Relaxed structures: Ba2N2Br

A uniaxial stress strained Ba2N2Br along [100]. Positive strain is tensile. Indices refer to the conventional cell of the ordered crystal (C2/c). The atoms and the rest of the lattice relaxed, so that the only stress is the imposed one.

Ba2N2Br (C2/c), relaxed in PBEsol:
{"group": "C2/c", "cell": {"a": 15.803, "b": 4.315, "c": 7.136, "beta": 100.78}, "sites": [["Ba", "8f", 0.1494, 0.2008, 0.1504], ["Br", "4e", 0, 0.2939, 0.75], ["N", "8f", 0.2274, 0.361, 0.5243]]}

Ba2N2Br (C2/c), relaxed in HSE06:
{"group": "C2/c", "cell": {"a": 16.129, "b": 4.411, "c": 7.203, "beta": 101.33}, "sites": [["Ba", "8f", 0.1504, 0.2187, 0.1588], ["Br", "4e", 0, 0.2769, 0.75], ["N", "8f", 0.2271, 0.3532, 0.5263]]}

Ba2N2Br (C2/c), relaxed in HISS:
{"group": "C2/c", "cell": {"a": 16.056, "b": 4.397, "c": 7.174, "beta": 101.38}, "sites": [["Ba", "8f", 0.1501, 0.2172, 0.1591], ["Br", "4e", 0, 0.2786, 0.75], ["N", "8f", 0.2271, 0.3527, 0.5261]]}

Ba2N2Br (C2/c), -0.8% uniaxial strain along [100], relaxed in r2SCAN:
{"group": "C2/c", "cell": {"a": 15.96, "b": 4.396, "c": 7.243, "beta": 100.75}, "sites": [["Ba", "8f", 0.1502, 0.2057, 0.1527], ["Br", "4e", 0, 0.2868, 0.75], ["N", "8f", 0.2275, 0.3588, 0.5245]]}

Ba2N2Br (C2/c), -0.8% uniaxial strain along [100], relaxed in PBEsol:
{"group": "C2/c", "cell": {"a": 15.677, "b": 4.331, "c": 7.148, "beta": 100.65}, "sites": [["Ba", "8f", 0.1492, 0.2011, 0.1504], ["Br", "4e", 0, 0.294, 0.75], ["N", "8f", 0.2274, 0.3612, 0.5241]]}

Ba2N2Br (C2/c), -0.8% uniaxial strain along [100], relaxed in HSE06:
{"group": "C2/c", "cell": {"a": 15.995, "b": 4.43, "c": 7.208, "beta": 101.17}, "sites": [["Ba", "8f", 0.1501, 0.2194, 0.1591], ["Br", "4e", 0, 0.2769, 0.75], ["N", "8f", 0.227, 0.3533, 0.5261]]}

Ba2N2Br (C2/c), -0.8% uniaxial strain along [100], relaxed in HISS:
{"group": "C2/c", "cell": {"a": 15.927, "b": 4.414, "c": 7.178, "beta": 101.22}, "sites": [["Ba", "8f", 0.1499, 0.2178, 0.1594], ["Br", "4e", 0, 0.2786, 0.75], ["N", "8f", 0.227, 0.3528, 0.526]]}

Ba2N2Br (C2/c), -1.6% uniaxial strain along [100], relaxed in r2SCAN:
{"group": "C2/c", "cell": {"a": 15.832, "b": 4.412, "c": 7.257, "beta": 100.64}, "sites": [["Ba", "8f", 0.15, 0.206, 0.1527], ["Br", "4e", 0, 0.2869, 0.75], ["N", "8f", 0.2275, 0.359, 0.5244]]}

Ba2N2Br (C2/c), -1.6% uniaxial strain along [100], relaxed in PBEsol:
{"group": "C2/c", "cell": {"a": 15.55, "b": 4.347, "c": 7.161, "beta": 100.54}, "sites": [["Ba", "8f", 0.1491, 0.2015, 0.1504], ["Br", "4e", 0, 0.294, 0.75], ["N", "8f", 0.2273, 0.3613, 0.524]]}

Ba2N2Br (C2/c), -1.6% uniaxial strain along [100], relaxed in HSE06:
{"group": "C2/c", "cell": {"a": 15.866, "b": 4.448, "c": 7.214, "beta": 101.03}, "sites": [["Ba", "8f", 0.1499, 0.2203, 0.1595], ["Br", "4e", 0, 0.2765, 0.75], ["N", "8f", 0.227, 0.3533, 0.5261]]}

Ba2N2Br (C2/c), -1.6% uniaxial strain along [100], relaxed in HISS:
{"group": "C2/c", "cell": {"a": 15.798, "b": 4.432, "c": 7.184, "beta": 101.08}, "sites": [["Ba", "8f", 0.1497, 0.2185, 0.1597], ["Br", "4e", 0, 0.2784, 0.75], ["N", "8f", 0.2269, 0.3528, 0.5259]]}

Ba2N2Br (C2/c), -2.4% uniaxial strain along [100], relaxed in r2SCAN:
{"group": "C2/c", "cell": {"a": 15.703, "b": 4.427, "c": 7.273, "beta": 100.55}, "sites": [["Ba", "8f", 0.1499, 0.2065, 0.1527], ["Br", "4e", 0, 0.2868, 0.75], ["N", "8f", 0.2275, 0.3592, 0.5243]]}

Ba2N2Br (C2/c), -2.4% uniaxial strain along [100], relaxed in PBEsol:
{"group": "C2/c", "cell": {"a": 15.424, "b": 4.363, "c": 7.176, "beta": 100.46}, "sites": [["Ba", "8f", 0.1489, 0.2019, 0.1504], ["Br", "4e", 0, 0.2938, 0.75], ["N", "8f", 0.2273, 0.3614, 0.5239]]}

Ba2N2Br (C2/c), -2.4% uniaxial strain along [100], relaxed in HSE06:
{"group": "C2/c", "cell": {"a": 15.736, "b": 4.466, "c": 7.223, "beta": 100.9}, "sites": [["Ba", "8f", 0.1497, 0.2208, 0.1596], ["Br", "4e", 0, 0.2764, 0.75], ["N", "8f", 0.2269, 0.3534, 0.5259]]}

Ba2N2Br (C2/c), -2.4% uniaxial strain along [100], relaxed in HISS:
{"group": "C2/c", "cell": {"a": 15.67, "b": 4.45, "c": 7.191, "beta": 100.95}, "sites": [["Ba", "8f", 0.1494, 0.2192, 0.1599], ["Br", "4e", 0, 0.2782, 0.75], ["N", "8f", 0.2268, 0.3529, 0.5258]]}

Ba2N2Br (C2/c), -2.4% uniaxial strain along [100], other dimensions held, relaxed in r2SCAN:
{"group": "C2/c", "cell": {"a": 15.703, "b": 4.382, "c": 7.224, "beta": 100.63}, "sites": [["Ba", "8f", 0.1494, 0.2031, 0.1523], ["Br", "4e", 0, 0.2908, 0.75], ["N", "8f", 0.2272, 0.3597, 0.5242]]}

Ba2N2Br (C2/c), -2.4% uniaxial strain along [100], other dimensions held, relaxed in PBEsol:
{"group": "C2/c", "cell": {"a": 15.424, "b": 4.315, "c": 7.13, "beta": 100.53}, "sites": [["Ba", "8f", 0.1485, 0.1985, 0.1503], ["Br", "4e", 0, 0.2982, 0.75], ["N", "8f", 0.227, 0.3619, 0.5238]]}

Ba2N2Br (C2/c), -2.4% uniaxial strain along [100], other dimensions held, relaxed in HSE06:
{"group": "C2/c", "cell": {"a": 15.737, "b": 4.413, "c": 7.195, "beta": 101.05}, "sites": [["Ba", "8f", 0.1494, 0.2169, 0.1589], ["Br", "4e", 0, 0.2804, 0.75], ["N", "8f", 0.2266, 0.3539, 0.5259]]}

Ba2N2Br (C2/c), -2.4% uniaxial strain along [100], other dimensions held, relaxed in HISS:
{"group": "C2/c", "cell": {"a": 15.67, "b": 4.397, "c": 7.167, "beta": 101.13}, "sites": [["Ba", "8f", 0.1491, 0.2152, 0.159], ["Br", "4e", 0, 0.2823, 0.75], ["N", "8f", 0.2266, 0.3535, 0.5256]]}
